Relaxed structures: La2Cu3MnGe4

In La2Cu3MnGe4, one Ge atom in 12 (site 1 of 3) was replaced by Si, In or Sb. All runs used one cell of 30 atoms, in which the atoms and the lattice relaxed.

La2Cu3MnGe4 (C222), spin-polarized, relaxed in r2SCAN:
{"group": "C222", "cell": {"a": 6.024, "b": 6.039, "c": 10.216}, "sites": [["Cu", "2b", 0, 0.5, 0], ["Cu", "4k", 0.25, 0.25, 0.3762], ["Ge", "2c", 0, 0.5, 0.5], ["Ge", "2d", 0, 0, 0.5], ["Ge", "4k", 0.25, 0.25, 0.1357], ["La", "4k", 0.25, 0.25, 0.7437], ["Mn", "2a", 0, 0, 0]]}

La2Cu3MnGe4 (C222), spin-polarized, relaxed in PBEsol:
{"group": "C222", "cell": {"a": 5.954, "b": 5.971, "c": 10.046}, "sites": [["Cu", "2b", 0, 0.5, 0], ["Cu", "4k", 0.25, 0.25, 0.3743], ["Ge", "2c", 0, 0.5, 0.5], ["Ge", "2d", 0, 0, 0.5], ["Ge", "4k", 0.25, 0.25, 0.1324], ["La", "4k", 0.25, 0.25, 0.7457], ["Mn", "2a", 0, 0, 0]]}

Si substituting for Ge (site 1 of 3) in La2Cu3MnGe4 (C222), 1 in 12, spin-polarized, relaxed in r2SCAN:
{"group": "C222", "cell": {"a": 6.03, "b": 18.036, "c": 10.2}, "sites": [["Cu", "2b", 0, 0.5, 0], ["Cu", "4g", 0, 0.1669, 0], ["Cu", "4k", 0.25, 0.25, 0.3777], ["Cu", "8l", 0.2441, 0.4194, 0.6221], ["Ge", "2d", 0, 0, 0.5], ["Ge", "4h", 0, 0.165, 0.5], ["Ge", "4h", 0, 0.3349, 0.5], ["Ge", "4k", 0.25, 0.25, 0.1365], ["Ge", "8l", 0.2497, 0.4166, 0.8639], ["La", "4k", 0.25, 0.25, 0.7417], ["La", "8l", 0.2498, 0.0834, 0.2564], ["Mn", "2a", 0, 0, 0], ["Mn", "4g", 0, 0.3331, 0], ["Si", "2c", 0, 0.5, 0.5]]}

Si substituting for Ge (site 1 of 3) in La2Cu3MnGe4 (C222), 1 in 12, spin-polarized, relaxed in PBEsol:
{"group": "C222", "cell": {"a": 5.961, "b": 17.828, "c": 10.033}, "sites": [["Cu", "2b", 0, 0.5, 0], ["Cu", "4g", 0, 0.1668, 0], ["Cu", "4k", 0.25, 0.25, 0.3756], ["Cu", "8l", 0.2445, 0.4191, 0.6239], ["Ge", "2d", 0, 0, 0.5], ["Ge", "4h", 0, 0.1652, 0.5], ["Ge", "4h", 0, 0.3346, 0.5], ["Ge", "4k", 0.25, 0.25, 0.133], ["Ge", "8l", 0.2498, 0.4166, 0.8671], ["La", "4k", 0.25, 0.25, 0.7439], ["La", "8l", 0.2499, 0.0833, 0.2548], ["Mn", "2a", 0, 0, 0], ["Mn", "4g", 0, 0.3332, 0], ["Si", "2c", 0, 0.5, 0.5]]}

In substituting for Ge (site 1 of 3) in La2Cu3MnGe4 (C222), 1 in 12, spin-polarized, relaxed in r2SCAN:
{"group": "C222", "cell": {"a": 6.03, "b": 18.151, "c": 10.314}, "sites": [["Cu", "2b", 0, 0.5, 0], ["Cu", "4g", 0, 0.1678, 0], ["Cu", "4k", 0.25, 0.25, 0.3768], ["Cu", "8l", 0.2381, 0.0864, 0.631], ["Ge", "2d", 0, 0, 0.5], ["Ge", "4h", 0, 0.1667, 0.5], ["Ge", "4h", 0, 0.3349, 0.5], ["Ge", "4k", 0.25, 0.25, 0.1371], ["Ge", "8l", 0.2495, 0.4164, 0.8666], ["In", "2c", 0, 0.5, 0.5], ["La", "4k", 0.25, 0.25, 0.7438], ["La", "8l", 0.2482, 0.0847, 0.2503], ["Mn", "2a", 0, 0, 0], ["Mn", "4g", 0, 0.3321, 0]]}

In substituting for Ge (site 1 of 3) in La2Cu3MnGe4 (C222), 1 in 12, spin-polarized, relaxed in PBEsol:
{"group": "C222", "cell": {"a": 5.968, "b": 17.925, "c": 10.142}, "sites": [["Cu", "2b", 0, 0.5, 0], ["Cu", "4g", 0, 0.1678, 0], ["Cu", "4k", 0.25, 0.25, 0.3745], ["Cu", "8l", 0.2383, 0.0866, 0.6327], ["Ge", "2d", 0, 0, 0.5], ["Ge", "4h", 0, 0.1671, 0.5], ["Ge", "4h", 0, 0.3344, 0.5], ["Ge", "4k", 0.25, 0.25, 0.1335], ["Ge", "8l", 0.2494, 0.4164, 0.8702], ["In", "2c", 0, 0.5, 0.5], ["La", "4k", 0.25, 0.25, 0.746], ["La", "8l", 0.2481, 0.0847, 0.2484], ["Mn", "2a", 0, 0, 0], ["Mn", "4g", 0, 0.3322, 0]]}

Sb substituting for Ge (site 1 of 3) in La2Cu3MnGe4 (C222), 1 in 12, spin-polarized, relaxed in r2SCAN:
{"group": "C222", "cell": {"a": 6.093, "b": 18.174, "c": 10.241}, "sites": [["Cu", "2b", 0, 0.5, 0], ["Cu", "4g", 0, 0.1669, 0], ["Cu", "4k", 0.25, 0.25, 0.3735], ["Cu", "8l", 0.2402, 0.0882, 0.6278], ["Ge", "2d", 0, 0, 0.5], ["Ge", "4h", 0, 0.1689, 0.5], ["Ge", "4h", 0, 0.3302, 0.5], ["Ge", "4k", 0.25, 0.25, 0.1343], ["Ge", "8l", 0.2497, 0.4167, 0.8664], ["La", "4k", 0.25, 0.25, 0.7461], ["La", "8l", 0.247, 0.0843, 0.252], ["Mn", "2a", 0, 0, 0], ["Mn", "4g", 0, 0.3331, 0], ["Sb", "2c", 0, 0.5, 0.5]]}

Sb substituting for Ge (site 1 of 3) in La2Cu3MnGe4 (C222), 1 in 12, spin-polarized, relaxed in PBEsol:
{"group": "C222", "cell": {"a": 6.016, "b": 17.965, "c": 10.079}, "sites": [["Cu", "2b", 0, 0.5, 0], ["Cu", "4g", 0, 0.167, 0], ["Cu", "4k", 0.25, 0.25, 0.3715], ["Cu", "8l", 0.2403, 0.088, 0.6298], ["Ge", "2d", 0, 0, 0.5], ["Ge", "4h", 0, 0.1689, 0.5], ["Ge", "4h", 0, 0.3304, 0.5], ["Ge", "4k", 0.25, 0.25, 0.1308], ["Ge", "8l", 0.2497, 0.4167, 0.87], ["La", "4k", 0.25, 0.25, 0.7486], ["La", "8l", 0.2475, 0.0842, 0.2498], ["Mn", "2a", 0, 0, 0], ["Mn", "4g", 0, 0.3331, 0], ["Sb", "2c", 0, 0.5, 0.5]]}
